Relaxed structures: HfVSe4

In HfVSe4, every V atom was replaced by Zr, Mo or Sn. Each began in the structure of HfVSe4, and the atoms and the lattice relaxed within its symmetry.

HfVSe4 (Cmmm), spin-polarized, unstable to distortion according to a learned potential, relaxed in PBEsol (GPAW):
{"group": "Cmmm", "cell": {"a": 8.656, "b": 8.778, "c": 3.62}, "sites": [["Hf", "2b", 0, 0.5, 0], ["Se", "4g", 0.1904, 0, 0], ["Se", "4j", 0, 0.2894, 0.5], ["V", "2d", 0, 0, 0.5]]}

HfMoSe4 (Cmmm), unstable to distortion according to a learned potential, relaxed in PBEsol (GPAW):
{"group": "Cmmm", "cell": {"a": 8.879, "b": 8.937, "c": 3.479}, "sites": [["Hf", "2b", 0, 0.5, 0], ["Mo", "2d", 0, 0, 0.5], ["Se", "4h", 0.2135, 0.5, 0.5], ["Se", "4i", 0, 0.2002, 0]]}

HfZrSe4 (Cmmm), held on the lattice of HfVSe4, relaxed in PBEsol (GPAW):
{"group": "Cmmm", "cell": {"a": 8.656, "b": 8.778, "c": 3.62}, "sites": [["Hf", "2b", 0, 0.5, 0], ["Se", "4g", 0.2059, 0, 0], ["Se", "4j", 0, 0.2957, 0.5], ["Zr", "2d", 0, 0, 0.5]]}
